Relaxed structures: Hf2Ti5IrSi8

Biaxial strain was applied to Hf2Ti5IrSi8 in the (010) plane. Positive strain is tensile. Indices refer to the conventional cell of the ordered crystal (Pm). The atoms and the rest of the lattice relaxed, so that the only stress is the imposed one.

Hf2Ti5IrSi8 (Pm), +1.2% biaxial strain in the (010) plane, relaxed in r2SCAN:
{"group": "Pm", "cell": {"a": 6.538, "b": 3.694, "c": 10.159, "beta": 91.52}, "sites": [["Hf", "1a", 0.1839, 0, 0.0634], ["Hf", "1b", 0.8156, 0.5, 0.4358], ["Ir", "1a", 0.6808, 0, 0.1896], ["Si", "1a", 0.0443, 0, 0.3197], ["Si", "1a", 0.0486, 0, 0.8181], ["Si", "1a", 0.5246, 0, 0.4262], ["Si", "1a", 0.5573, 0, 0.9271], ["Si", "1b", 0.4446, 0.5, 0.5743], ["Si", "1b", 0.4863, 0.5, 0.0792], ["Si", "1b", 0.9354, 0.5, 0.1783], ["Si", "1b", 0.9581, 0.5, 0.6806], ["Ti", "1a", 0.1677, 0, 0.561], ["Ti", "1a", 0.673, 0, 0.6837], ["Ti", "1b", 0.3144, 0.5, 0.3114], ["Ti", "1b", 0.3328, 0.5, 0.8216], ["Ti", "1b", 0.8326, 0.5, 0.93]]}

Hf2Ti5IrSi8 (Pm), +1.2% biaxial strain in the (010) plane, relaxed in PBEsol:
{"group": "Pm", "cell": {"a": 6.478, "b": 3.685, "c": 10.123, "beta": 91.53}, "sites": [["Hf", "1a", 0.1845, 0, 0.0642], ["Hf", "1b", 0.8156, 0.5, 0.4352], ["Ir", "1a", 0.6786, 0, 0.191], ["Si", "1a", 0.0466, 0, 0.321], ["Si", "1a", 0.0484, 0, 0.819], ["Si", "1a", 0.5238, 0, 0.4262], ["Si", "1a", 0.5572, 0, 0.9246], ["Si", "1b", 0.444, 0.5, 0.5754], ["Si", "1b", 0.4869, 0.5, 0.0788], ["Si", "1b", 0.9351, 0.5, 0.1778], ["Si", "1b", 0.9576, 0.5, 0.6801], ["Ti", "1a", 0.1673, 0, 0.5619], ["Ti", "1a", 0.6733, 0, 0.6828], ["Ti", "1b", 0.3161, 0.5, 0.3106], ["Ti", "1b", 0.3322, 0.5, 0.8215], ["Ti", "1b", 0.8329, 0.5, 0.93]]}

Hf2Ti5IrSi8 (Pm), +2.4% biaxial strain in the (010) plane, relaxed in r2SCAN:
{"group": "Pm", "cell": {"a": 6.615, "b": 3.659, "c": 10.28, "beta": 91.52}, "sites": [["Hf", "1a", 0.1837, 0, 0.0625], ["Hf", "1b", 0.8164, 0.5, 0.4367], ["Ir", "1a", 0.6819, 0, 0.1917], ["Si", "1a", 0.0445, 0, 0.3194], ["Si", "1a", 0.049, 0, 0.8185], ["Si", "1a", 0.5253, 0, 0.4259], ["Si", "1a", 0.5568, 0, 0.9267], ["Si", "1b", 0.4442, 0.5, 0.5742], ["Si", "1b", 0.4871, 0.5, 0.0797], ["Si", "1b", 0.9344, 0.5, 0.1782], ["Si", "1b", 0.9576, 0.5, 0.6805], ["Ti", "1a", 0.1674, 0, 0.5599], ["Ti", "1a", 0.6721, 0, 0.6843], ["Ti", "1b", 0.3148, 0.5, 0.3107], ["Ti", "1b", 0.3324, 0.5, 0.8209], ["Ti", "1b", 0.8324, 0.5, 0.9301]]}

Hf2Ti5IrSi8 (Pm), +2.4% biaxial strain in the (010) plane, relaxed in PBEsol:
{"group": "Pm", "cell": {"a": 6.554, "b": 3.648, "c": 10.243, "beta": 91.53}, "sites": [["Hf", "1a", 0.1851, 0, 0.0633], ["Hf", "1b", 0.8164, 0.5, 0.4363], ["Ir", "1a", 0.6784, 0, 0.1942], ["Si", "1a", 0.0464, 0, 0.3205], ["Si", "1a", 0.0489, 0, 0.8195], ["Si", "1a", 0.5242, 0, 0.4261], ["Si", "1a", 0.5568, 0, 0.9238], ["Si", "1b", 0.4435, 0.5, 0.5754], ["Si", "1b", 0.4883, 0.5, 0.0793], ["Si", "1b", 0.9339, 0.5, 0.1775], ["Si", "1b", 0.9574, 0.5, 0.6799], ["Ti", "1a", 0.1668, 0, 0.5607], ["Ti", "1a", 0.6726, 0, 0.6832], ["Ti", "1b", 0.3164, 0.5, 0.3098], ["Ti", "1b", 0.332, 0.5, 0.8205], ["Ti", "1b", 0.8328, 0.5, 0.93]]}

Hf2Ti5IrSi8 (Pm), +3.6% biaxial strain in the (010) plane, relaxed in r2SCAN:
{"group": "Pm", "cell": {"a": 6.693, "b": 3.624, "c": 10.4, "beta": 91.52}, "sites": [["Hf", "1a", 0.1834, 0, 0.0613], ["Hf", "1b", 0.8174, 0.5, 0.4377], ["Ir", "1a", 0.6844, 0, 0.1949], ["Si", "1a", 0.0448, 0, 0.3193], ["Si", "1a", 0.0491, 0, 0.8189], ["Si", "1a", 0.5259, 0, 0.4256], ["Si", "1a", 0.556, 0, 0.9259], ["Si", "1b", 0.4435, 0.5, 0.574], ["Si", "1b", 0.4884, 0.5, 0.0803], ["Si", "1b", 0.9338, 0.5, 0.1781], ["Si", "1b", 0.9568, 0.5, 0.6804], ["Ti", "1a", 0.1668, 0, 0.5591], ["Ti", "1a", 0.6709, 0, 0.6846], ["Ti", "1b", 0.3153, 0.5, 0.31], ["Ti", "1b", 0.3315, 0.5, 0.8197], ["Ti", "1b", 0.832, 0.5, 0.9302]]}

Hf2Ti5IrSi8 (Pm), +3.6% biaxial strain in the (010) plane, relaxed in PBEsol:
{"group": "Pm", "cell": {"a": 6.631, "b": 3.611, "c": 10.363, "beta": 91.53}, "sites": [["Hf", "1a", 0.1868, 0, 0.0625], ["Hf", "1b", 0.8171, 0.5, 0.4375], ["Ir", "1a", 0.6785, 0, 0.1987], ["Si", "1a", 0.0459, 0, 0.3201], ["Si", "1a", 0.0492, 0, 0.8202], ["Si", "1a", 0.5244, 0, 0.4261], ["Si", "1a", 0.5562, 0, 0.9223], ["Si", "1b", 0.4427, 0.5, 0.5751], ["Si", "1b", 0.4912, 0.5, 0.0798], ["Si", "1b", 0.9328, 0.5, 0.1771], ["Si", "1b", 0.9569, 0.5, 0.68], ["Ti", "1a", 0.1663, 0, 0.5596], ["Ti", "1a", 0.6716, 0, 0.6832], ["Ti", "1b", 0.3167, 0.5, 0.3088], ["Ti", "1b", 0.3313, 0.5, 0.819], ["Ti", "1b", 0.8324, 0.5, 0.9301]]}

Hf2Ti5IrSi8 (Pm), +3.6% biaxial strain in the (010) plane, other dimensions held, relaxed in r2SCAN:
{"group": "Pm", "cell": {"a": 6.693, "b": 3.729, "c": 10.4, "beta": 91.52}, "sites": [["Hf", "1a", 0.1807, 0, 0.0621], ["Hf", "1b", 0.8154, 0.5, 0.4357], ["Ir", "1a", 0.6904, 0, 0.186], ["Si", "1a", 0.0445, 0, 0.3192], ["Si", "1a", 0.0485, 0, 0.8178], ["Si", "1a", 0.5258, 0, 0.4265], ["Si", "1a", 0.5565, 0, 0.9285], ["Si", "1b", 0.4441, 0.5, 0.5752], ["Si", "1b", 0.486, 0.5, 0.0807], ["Si", "1b", 0.9347, 0.5, 0.1782], ["Si", "1b", 0.9565, 0.5, 0.6802], ["Ti", "1a", 0.167, 0, 0.5602], ["Ti", "1a", 0.6718, 0, 0.685], ["Ti", "1b", 0.3143, 0.5, 0.3121], ["Ti", "1b", 0.3318, 0.5, 0.8226], ["Ti", "1b", 0.8322, 0.5, 0.9299]]}

Hf2Ti5IrSi8 (Pm), +3.6% biaxial strain in the (010) plane, other dimensions held, relaxed in PBEsol:
{"group": "Pm", "cell": {"a": 6.631, "b": 3.722, "c": 10.363, "beta": 91.53}, "sites": [["Hf", "1a", 0.1842, 0, 0.0634], ["Hf", "1b", 0.816, 0.5, 0.4356], ["Ir", "1a", 0.6824, 0, 0.1924], ["Si", "1a", 0.0455, 0, 0.3201], ["Si", "1a", 0.0485, 0, 0.8192], ["Si", "1a", 0.5254, 0, 0.4254], ["Si", "1a", 0.5563, 0, 0.9247], ["Si", "1b", 0.444, 0.5, 0.5753], ["Si", "1b", 0.4886, 0.5, 0.0807], ["Si", "1b", 0.9325, 0.5, 0.1776], ["Si", "1b", 0.9573, 0.5, 0.6798], ["Ti", "1a", 0.1671, 0, 0.5606], ["Ti", "1a", 0.6728, 0, 0.6831], ["Ti", "1b", 0.3155, 0.5, 0.3109], ["Ti", "1b", 0.3318, 0.5, 0.8217], ["Ti", "1b", 0.8323, 0.5, 0.9295]]}
